Relaxed structures: MoCoNiSi6

Biaxial strain was applied to MoCoNiSi6 in the (001) plane. Positive strain is tensile. The atoms and the rest of the lattice relaxed, so that the only stress is the imposed one.

MoCoNiSi6 (I4mm), -1.5% biaxial strain in the (001) plane, relaxed in PBE (VASP):
{"group": "I4mm", "cell": {"a": 3.587, "c": 19.296}, "sites": [["Co", "2a", 0, 0, 0.9928], ["Mo", "2a", 0, 0, 0.667], ["Ni", "2a", 0, 0, 0.3405], ["Si", "4b", 0, 0.5, 0.0677], ["Si", "4b", 0, 0.5, 0.2633], ["Si", "4b", 0, 0.5, 0.4189]]}

MoCoNiSi6 (I4mm), +1.5% biaxial strain in the (001) plane, relaxed in PBE (VASP):
{"group": "I4mm", "cell": {"a": 3.696, "c": 18.675}, "sites": [["Co", "2a", 0, 0, 0.9915], ["Mo", "2a", 0, 0, 0.6673], ["Ni", "2a", 0, 0, 0.3415], ["Si", "4b", 0, 0.5, 0.0664], ["Si", "4b", 0, 0.5, 0.2647], ["Si", "4b", 0, 0.5, 0.4188]]}

MoCoNiSi6 (I4mm), +3% biaxial strain in the (001) plane, relaxed in PBE (VASP):
{"group": "I4mm", "cell": {"a": 3.751, "c": 18.431}, "sites": [["Co", "2a", 0, 0, 0.991], ["Mo", "2a", 0, 0, 0.6674], ["Ni", "2a", 0, 0, 0.3419], ["Si", "4b", 0, 0.5, 0.0661], ["Si", "4b", 0, 0.5, 0.2651], ["Si", "4b", 0, 0.5, 0.4186]]}

MoCoNiSi6 (I4mm), +3% biaxial strain in the (001) plane, other dimensions held, relaxed in PBE (VASP):
{"group": "I4mm", "cell": {"a": 3.751, "c": 18.951}, "sites": [["Co", "2a", 0, 0, 0.9914], ["Mo", "2a", 0, 0, 0.6673], ["Ni", "2a", 0, 0, 0.3417], ["Si", "4b", 0, 0.5, 0.0663], ["Si", "4b", 0, 0.5, 0.2646], ["Si", "4b", 0, 0.5, 0.419]]}
